Relaxed structures: GeSi3O8

In GeSi3O8, every Ge atom was replaced by Ti or Sn. Each began in the structure of GeSi3O8, and the atoms and the lattice relaxed within its symmetry.

GeSi3O8 (Pmmm), relaxed in r2SCAN+rVV10:
{"group": "Pmmm", "cell": {"a": 2.718, "b": 5.975, "c": 6.003}, "sites": [["Ge", "1a", 0, 0, 0], ["O", "2o", 0.5, 0.2045, 0], ["O", "2p", 0.5, 0.307, 0.5], ["O", "2q", 0, 0, 0.3132], ["O", "2r", 0, 0.5, 0.1939], ["Si", "1d", 0.5, 0, 0.5], ["Si", "1f", 0.5, 0.5, 0], ["Si", "1g", 0, 0.5, 0.5]]}

TiSi3O8 (Pmmm), relaxed in r2SCAN:
{"group": "Pmmm", "cell": {"a": 2.724, "b": 6.098, "c": 6.125}, "sites": [["O", "2o", 0.5, 0.2124, 0], ["O", "2p", 0.5, 0.3089, 0.5], ["O", "2q", 0, 0, 0.3179], ["O", "2r", 0, 0.5, 0.1932], ["Si", "1d", 0.5, 0, 0.5], ["Si", "1f", 0.5, 0.5, 0], ["Si", "1g", 0, 0.5, 0.5], ["Ti", "1a", 0, 0, 0]]}

TiSi3O8 (Pmmm), relaxed in PBEsol:
{"group": "Pmmm", "cell": {"a": 2.726, "b": 6.112, "c": 6.134}, "sites": [["O", "2o", 0.5, 0.2117, 0], ["O", "2p", 0.5, 0.3089, 0.5], ["O", "2q", 0, 0, 0.3173], ["O", "2r", 0, 0.5, 0.1931], ["Si", "1d", 0.5, 0, 0.5], ["Si", "1f", 0.5, 0.5, 0], ["Si", "1g", 0, 0.5, 0.5], ["Ti", "1a", 0, 0, 0]]}

TiSi3O8 (Pmmm), relaxed in r2SCAN+rVV10:
{"group": "Pmmm", "cell": {"a": 2.724, "b": 6.083, "c": 6.109}, "sites": [["O", "2o", 0.5, 0.2126, 0], ["O", "2p", 0.5, 0.3085, 0.5], ["O", "2q", 0, 0, 0.3175], ["O", "2r", 0, 0.5, 0.1937], ["Si", "1d", 0.5, 0, 0.5], ["Si", "1f", 0.5, 0.5, 0], ["Si", "1g", 0, 0.5, 0.5], ["Ti", "1a", 0, 0, 0]]}

SnSi3O8 (Pmmm), relaxed in r2SCAN:
{"group": "Pmmm", "cell": {"a": 2.803, "b": 6.14, "c": 6.2}, "sites": [["O", "2o", 0.5, 0.2219, 0], ["O", "2p", 0.5, 0.3088, 0.5], ["O", "2q", 0, 0, 0.3236], ["O", "2r", 0, 0.5, 0.194], ["Si", "1d", 0.5, 0, 0.5], ["Si", "1f", 0.5, 0.5, 0], ["Si", "1g", 0, 0.5, 0.5], ["Sn", "1a", 0, 0, 0]]}

SnSi3O8 (Pmmm), relaxed in r2SCAN+rVV10:
{"group": "Pmmm", "cell": {"a": 2.802, "b": 6.126, "c": 6.184}, "sites": [["O", "2o", 0.5, 0.2221, 0], ["O", "2p", 0.5, 0.3084, 0.5], ["O", "2q", 0, 0, 0.3234], ["O", "2r", 0, 0.5, 0.1945], ["Si", "1d", 0.5, 0, 0.5], ["Si", "1f", 0.5, 0.5, 0], ["Si", "1g", 0, 0.5, 0.5], ["Sn", "1a", 0, 0, 0]]}

SnSi3O8 (Pmmm), held on the lattice of GeSi3O8, relaxed in r2SCAN:
{"group": "Pmmm", "cell": {"a": 2.719, "b": 5.989, "c": 6.018}, "sites": [["O", "2o", 0.5, 0.2244, 0], ["O", "2p", 0.5, 0.3061, 0.5], ["O", "2q", 0, 0, 0.3222], ["O", "2r", 0, 0.5, 0.1973], ["Si", "1d", 0.5, 0, 0.5], ["Si", "1f", 0.5, 0.5, 0], ["Si", "1g", 0, 0.5, 0.5], ["Sn", "1a", 0, 0, 0]]}

SnSi3O8 (Pmmm), held on the lattice of GeSi3O8, relaxed in PBEsol:
{"group": "Pmmm", "cell": {"a": 2.73, "b": 6.005, "c": 6.034}, "sites": [["O", "2o", 0.5, 0.2242, 0], ["O", "2p", 0.5, 0.3061, 0.5], ["O", "2q", 0, 0, 0.3224], ["O", "2r", 0, 0.5, 0.1971], ["Si", "1d", 0.5, 0, 0.5], ["Si", "1f", 0.5, 0.5, 0], ["Si", "1g", 0, 0.5, 0.5], ["Sn", "1a", 0, 0, 0]]}

SnSi3O8 (Pmmm), held on the lattice of GeSi3O8, relaxed in r2SCAN+rVV10:
{"group": "Pmmm", "cell": {"a": 2.718, "b": 5.975, "c": 6.003}, "sites": [["O", "2o", 0.5, 0.2244, 0], ["O", "2p", 0.5, 0.3058, 0.5], ["O", "2q", 0, 0, 0.3221], ["O", "2r", 0, 0.5, 0.1976], ["Si", "1d", 0.5, 0, 0.5], ["Si", "1f", 0.5, 0.5, 0], ["Si", "1g", 0, 0.5, 0.5], ["Sn", "1a", 0, 0, 0]]}
